Relaxed structures: IrRu8

In IrRu8, a fraction x of the Ir atoms was replaced by Co. Every composition used one cell of 18 atoms with 2 of these sites, and the atoms and the lattice relaxed.

IrRu8 (C2/m), relaxed in r2SCAN (VASP):
{"group": "C2/m", "cell": {"a": 8.898, "b": 8.054, "c": 3.795, "beta": 115.19}, "sites": [["Ir", "2a", 0, 0, 0], ["Ru", "4g", 0, 0.3341, 0], ["Ru", "4i", 0.1658, 0.5, 0.6658], ["Ru", "8j", 0.1677, 0.1677, 0.6677]]}

IrRu8 (C2/m), relaxed in PBEsol (VASP):
{"group": "C2/m", "cell": {"a": 8.847, "b": 8.007, "c": 3.774, "beta": 115.19}, "sites": [["Ir", "2a", 0, 0, 0], ["Ru", "4g", 0, 0.3341, 0], ["Ru", "4i", 0.1658, 0.5, 0.6657], ["Ru", "8j", 0.1677, 0.1677, 0.6677]]}

CoIrRu16 (C2/m), relaxed in PBEsol (VASP):
{"group": "C2/m", "cell": {"a": 8.809, "b": 7.966, "c": 7.509, "beta": 115.27}, "sites": [["Co", "2a", 0, 0, 0], ["Ir", "2c", 0, 0, 0.5], ["Ru", "4g", 0, 0.3321, 0], ["Ru", "4h", 0, 0.3337, 0.5], ["Ru", "4i", 0.1645, 0.5, 0.3327], ["Ru", "4i", 0.1697, 0.5, 0.8347], ["Ru", "8j", 0.1654, 0.1663, 0.8358], ["Ru", "8j", 0.1672, 0.1666, 0.3306]]}

CoRu8 (C2/m), relaxed in r2SCAN (VASP):
{"group": "C2/m", "cell": {"a": 8.803, "b": 7.963, "c": 3.757, "beta": 115.2}, "sites": [["Co", "2a", 0, 0, 0], ["Ru", "4g", 0, 0.3313, 0], ["Ru", "4i", 0.1683, 0.5, 0.668], ["Ru", "8j", 0.1649, 0.1648, 0.6651]]}

CoRu8 (C2/m), relaxed in PBEsol (VASP):
{"group": "C2/m", "cell": {"a": 8.754, "b": 7.919, "c": 3.735, "beta": 115.2}, "sites": [["Co", "2a", 0, 0, 0], ["Ru", "4g", 0, 0.3314, 0], ["Ru", "4i", 0.1682, 0.5, 0.668], ["Ru", "8j", 0.165, 0.1649, 0.6652]]}
